Relaxed structures: MoIr2Rh

In MoIr2Rh, one Rh atom in 8 was replaced by Mn, Ni or Cu. All runs used one cell of 32 atoms, in which the atoms and the lattice relaxed.

MoIr2Rh (Cmcm), relaxed in r2SCAN:
{"group": "Cmcm", "cell": {"a": 5.495, "b": 9.488, "c": 4.374}, "sites": [["Ir", "8g", 0.2486, 0.4158, 0.75], ["Mo", "4c", 0, 0.1659, 0.75], ["Rh", "4c", 0, 0.3339, 0.25]]}

MoIr2Rh (Cmcm), relaxed in PBEsol:
{"group": "Cmcm", "cell": {"a": 5.469, "b": 9.449, "c": 4.355}, "sites": [["Ir", "8g", 0.2486, 0.416, 0.75], ["Mo", "4c", 0, 0.1661, 0.75], ["Rh", "4c", 0, 0.3337, 0.25]]}

MoIr2Rh (Cmcm), relaxed in HSE06:
{"group": "Cmcm", "cell": {"a": 5.467, "b": 9.429, "c": 4.346}, "sites": [["Ir", "8g", 0.2485, 0.4157, 0.75], ["Mo", "4c", 0, 0.1658, 0.75], ["Rh", "4c", 0, 0.3339, 0.25]]}

Mn substituting for Rh in MoIr2Rh (Cmcm), 1 in 8, relaxed in r2SCAN:
{"group": "Fmm2", "cell": {"a": 8.726, "b": 10.956, "c": 18.963}, "sites": [["Ir", "8c", 0, 0.1231, 0.5842], ["Ir", "8c", 0, 0.1244, 0.0831], ["Ir", "8c", 0, 0.1249, 0.8318], ["Ir", "8c", 0, 0.1255, 0.3329], ["Ir", "16e", 0.2468, 0.1233, 0.6676], ["Ir", "16e", 0.2497, 0.1258, 0.9169], ["Mn", "4a", 0, 0, 0.7086], ["Mo", "4a", 0, 0, 0.4577], ["Mo", "4a", 0, 0, 0.9584], ["Mo", "8b", 0.25, 0.25, 0.0422], ["Mo", "8c", 0, 0.2467, 0.7084], ["Mo", "8d", 0.2455, 0, 0.7903], ["Rh", "4a", 0, 0, 0.2077], ["Rh", "8b", 0.25, 0.25, 0.292], ["Rh", "8c", 0, 0.2497, 0.4581], ["Rh", "8d", 0.2491, 0, 0.542]]}

Mn substituting for Rh in MoIr2Rh (Cmcm), 1 in 8, relaxed in PBEsol:
{"group": "Fmm2", "cell": {"a": 8.69, "b": 10.904, "c": 18.882}, "sites": [["Ir", "8c", 0, 0.1232, 0.5842], ["Ir", "8c", 0, 0.1244, 0.0832], ["Ir", "8c", 0, 0.1248, 0.8319], ["Ir", "8c", 0, 0.1255, 0.333], ["Ir", "16e", 0.2469, 0.1233, 0.6675], ["Ir", "16e", 0.2497, 0.1258, 0.9168], ["Mn", "4a", 0, 0, 0.7086], ["Mo", "4a", 0, 0, 0.4578], ["Mo", "4a", 0, 0, 0.9584], ["Mo", "8b", 0.25, 0.25, 0.0421], ["Mo", "8c", 0, 0.247, 0.7084], ["Mo", "8d", 0.2458, 0, 0.7903], ["Rh", "4a", 0, 0, 0.2078], ["Rh", "8b", 0.25, 0.25, 0.2919], ["Rh", "8c", 0, 0.2497, 0.4582], ["Rh", "8d", 0.2493, 0, 0.5419]]}

Mn substituting for Rh in MoIr2Rh (Cmcm), 1 in 8, relaxed in HSE06:
{"group": "Fmm2", "cell": {"a": 8.671, "b": 10.901, "c": 18.85}, "sites": [["Ir", "8c", 0, 0.1231, 0.5843], ["Ir", "8c", 0, 0.1243, 0.0828], ["Ir", "8c", 0, 0.125, 0.8317], ["Ir", "8c", 0, 0.1254, 0.3328], ["Ir", "16e", 0.2474, 0.1236, 0.6679], ["Ir", "16e", 0.2497, 0.1258, 0.9169], ["Mn", "4a", 0, 0, 0.7083], ["Mo", "4a", 0, 0, 0.4578], ["Mo", "4a", 0, 0, 0.9584], ["Mo", "8b", 0.25, 0.25, 0.0422], ["Mo", "8c", 0, 0.2466, 0.7084], ["Mo", "8d", 0.2455, 0, 0.7901], ["Rh", "4a", 0, 0, 0.2076], ["Rh", "8b", 0.25, 0.25, 0.2919], ["Rh", "8c", 0, 0.2497, 0.458], ["Rh", "8d", 0.2489, 0, 0.5421]]}

Ni substituting for Rh in MoIr2Rh (Cmcm), 1 in 8, relaxed in r2SCAN:
{"group": "Fmm2", "cell": {"a": 8.734, "b": 10.974, "c": 18.927}, "sites": [["Ir", "8c", 0, 0.1238, 0.5832], ["Ir", "8c", 0, 0.1239, 0.0827], ["Ir", "8c", 0, 0.1253, 0.3326], ["Ir", "8c", 0, 0.1256, 0.8321], ["Ir", "16e", 0.2485, 0.1235, 0.6679], ["Ir", "16e", 0.2497, 0.1257, 0.917], ["Mo", "4a", 0, 0, 0.4577], ["Mo", "4a", 0, 0, 0.9582], ["Mo", "8b", 0.25, 0.25, 0.0421], ["Mo", "8c", 0, 0.2482, 0.7079], ["Mo", "8d", 0.2489, 0, 0.791], ["Ni", "4a", 0, 0, 0.7083], ["Rh", "4a", 0, 0, 0.208], ["Rh", "8b", 0.25, 0.25, 0.292], ["Rh", "8c", 0, 0.2497, 0.458], ["Rh", "8d", 0.2487, 0, 0.5424]]}

Ni substituting for Rh in MoIr2Rh (Cmcm), 1 in 8, relaxed in PBEsol:
{"group": "Fmm2", "cell": {"a": 8.697, "b": 10.922, "c": 18.852}, "sites": [["Ir", "8c", 0, 0.1238, 0.5832], ["Ir", "8c", 0, 0.124, 0.0828], ["Ir", "8c", 0, 0.1254, 0.3327], ["Ir", "8c", 0, 0.1256, 0.8323], ["Ir", "16e", 0.2486, 0.1235, 0.6678], ["Ir", "16e", 0.2497, 0.1257, 0.9169], ["Mo", "4a", 0, 0, 0.4579], ["Mo", "4a", 0, 0, 0.9582], ["Mo", "8b", 0.25, 0.25, 0.0421], ["Mo", "8c", 0, 0.2483, 0.7079], ["Mo", "8d", 0.2489, 0, 0.791], ["Ni", "4a", 0, 0, 0.7085], ["Rh", "4a", 0, 0, 0.2081], ["Rh", "8b", 0.25, 0.25, 0.2919], ["Rh", "8c", 0, 0.2497, 0.4581], ["Rh", "8d", 0.2489, 0, 0.5423]]}

Ni substituting for Rh in MoIr2Rh (Cmcm), 1 in 8, relaxed in HSE06:
{"group": "Fmm2", "cell": {"a": 8.683, "b": 10.917, "c": 18.808}, "sites": [["Ir", "8c", 0, 0.1236, 0.0821], ["Ir", "8c", 0, 0.1241, 0.5832], ["Ir", "8c", 0, 0.1252, 0.3326], ["Ir", "8c", 0, 0.1262, 0.8323], ["Ir", "16e", 0.2493, 0.124, 0.6681], ["Ir", "16e", 0.2497, 0.1258, 0.917], ["Mo", "4a", 0, 0, 0.4576], ["Mo", "4a", 0, 0, 0.9581], ["Mo", "8b", 0.25, 0.25, 0.0422], ["Mo", "8c", 0, 0.2477, 0.7078], ["Mo", "8d", 0.2486, 0, 0.7908], ["Ni", "4a", 0, 0, 0.7088], ["Rh", "4a", 0, 0, 0.208], ["Rh", "8b", 0.25, 0.25, 0.292], ["Rh", "8c", 0, 0.2494, 0.458], ["Rh", "8d", 0.2478, 0, 0.5427]]}

Cu substituting for Rh in MoIr2Rh (Cmcm), 1 in 8, relaxed in r2SCAN:
{"group": "Fmm2", "cell": {"a": 8.747, "b": 10.982, "c": 18.936}, "sites": [["Cu", "4a", 0, 0, 0.7076], ["Ir", "8c", 0, 0.1235, 0.0818], ["Ir", "8c", 0, 0.1246, 0.5827], ["Ir", "8c", 0, 0.1257, 0.3327], ["Ir", "8c", 0, 0.1265, 0.8326], ["Ir", "16e", 0.2495, 0.1245, 0.1682], ["Ir", "16e", 0.2498, 0.1257, 0.9171], ["Mo", "4a", 0, 0, 0.4578], ["Mo", "4a", 0, 0, 0.9581], ["Mo", "8b", 0.25, 0.25, 0.0421], ["Mo", "8c", 0, 0.2489, 0.708], ["Mo", "8d", 0.2499, 0, 0.2911], ["Rh", "4a", 0, 0, 0.2077], ["Rh", "8b", 0.25, 0.25, 0.2921], ["Rh", "8c", 0, 0.2497, 0.458], ["Rh", "8d", 0.2479, 0, 0.5427]]}

Cu substituting for Rh in MoIr2Rh (Cmcm), 1 in 8, relaxed in PBEsol:
{"group": "Fmm2", "cell": {"a": 8.71, "b": 10.929, "c": 18.861}, "sites": [["Cu", "4a", 0, 0, 0.7079], ["Ir", "8c", 0, 0.1237, 0.0821], ["Ir", "8c", 0, 0.1245, 0.5828], ["Ir", "8c", 0, 0.1257, 0.3327], ["Ir", "8c", 0, 0.1265, 0.8328], ["Ir", "16e", 0.2495, 0.1245, 0.168], ["Ir", "16e", 0.2499, 0.1257, 0.917], ["Mo", "4a", 0, 0, 0.4579], ["Mo", "4a", 0, 0, 0.9582], ["Mo", "8b", 0.25, 0.25, 0.042], ["Mo", "8c", 0, 0.249, 0.7081], ["Mo", "8d", 0.2499, 0, 0.2911], ["Rh", "4a", 0, 0, 0.2078], ["Rh", "8b", 0.25, 0.25, 0.2919], ["Rh", "8c", 0, 0.2498, 0.4581], ["Rh", "8d", 0.2482, 0, 0.5425]]}

Cu substituting for Rh in MoIr2Rh (Cmcm), 1 in 8, relaxed in HSE06:
{"group": "Fmm2", "cell": {"a": 8.698, "b": 10.928, "c": 18.822}, "sites": [["Cu", "4a", 0, 0, 0.7077], ["Ir", "8c", 0, 0.1231, 0.0813], ["Ir", "8c", 0, 0.1251, 0.5826], ["Ir", "8c", 0, 0.1258, 0.3327], ["Ir", "8c", 0, 0.1271, 0.8329], ["Ir", "16e", 0.2486, 0.125, 0.1685], ["Ir", "16e", 0.25, 0.1258, 0.9171], ["Mo", "4a", 0, 0, 0.4578], ["Mo", "4a", 0, 0, 0.9579], ["Mo", "8b", 0.25, 0.25, 0.0422], ["Mo", "8c", 0, 0.2488, 0.708], ["Mo", "8d", 0.2498, 0, 0.291], ["Rh", "4a", 0, 0, 0.2076], ["Rh", "8b", 0.25, 0.25, 0.292], ["Rh", "8c", 0, 0.2495, 0.4579], ["Rh", "8d", 0.2474, 0, 0.5429]]}
